Computed properties of K2O (P63mc)

K2O was derived from Rb2O (P63mc) by replacing Rb by K.

Structure relaxed by PBEsol in the program VASP. Also run on that structure: the hybrid HSE06 (Quantum ESPRESSO), r2SCAN (Quantum ESPRESSO) and the hybrid sX-LDA (VASP).

Computing times, on virtual CPUs of a shared Intel Xeon server
Method | k-points | One run
PBEsol (VASP) | 7×7×2 | not given
r2SCAN (Quantum ESPRESSO) | 7×7×2 | 4.9 min on 2 CPUs
HSE06 (Quantum ESPRESSO) | 4×4×1 | 5.1 min on 2 CPUs
sX-LDA (VASP) | 4×4×1 | not given
One run is the wall time to compute the 6-atom cell from scratch, at fixed geometry with those k-points, plus any analysis of its bands, orbitals and charges, which differs between methods.

The cell's proportions changed by 46% as it relaxed. sX-LDA is the LDA with full exact exchange under Thomas-Fermi (exponential) screening. This is VASP's form of it, with one range for all crystals, so its errors needn't be those of other published forms. sX-LDA typically makes a semiconductor's gap 0.5 eV too narrow.

data_K2O
_symmetry_space_group_name_H-M 'P63mc'
_symmetry_Int_Tables_number 186
_cell_length_a 4.198
_cell_length_b 4.198
_cell_length_c 8.84
_cell_angle_alpha 90
_cell_angle_beta 90
_cell_angle_gamma 120
loop_
_atom_site_label
_atom_site_fract_x
_atom_site_fract_y
_atom_site_fract_z
O1 0.6667 0.3333 0.0975
K1 0 0 0.4823
K2 0.3333 0.6667 0.2212

At 0 K, PBEsol finds a vibration that is very soft or unstable, though PBEsol in the program GPAW finds no imaginary vibration at the zone centre.

Property | Method and value
Band gap (eV) | PBEsol gives 1.55, HSE06 gives 2.82, r2SCAN gives 1.96, sX-LDA gives 2.34
Formation energy (eV/atom) | PBEsol gives −1.024
Volume per atom (Å³) | PBEsol gives 22.48
Mean static permittivity | PBEsol gives 8.1
Bulk modulus (GPa) | PBEsol gives 14
Harmonic-mean electron mass (m_e) | PBEsol gives 0.386, r2SCAN gives 0.412
Mean electronic permittivity | PBEsol gives 3.33
Shear modulus (GPa) | PBEsol gives 8

In PBEsol the gap is indirect; the valence edge is mainly O p; the conduction edge is mainly K s and O s. LDA in the program Quantum ESPRESSO has no result, as it relaxes the parent to another structure. LDA in the program GPAW has no result, as it relaxes the parent to another structure.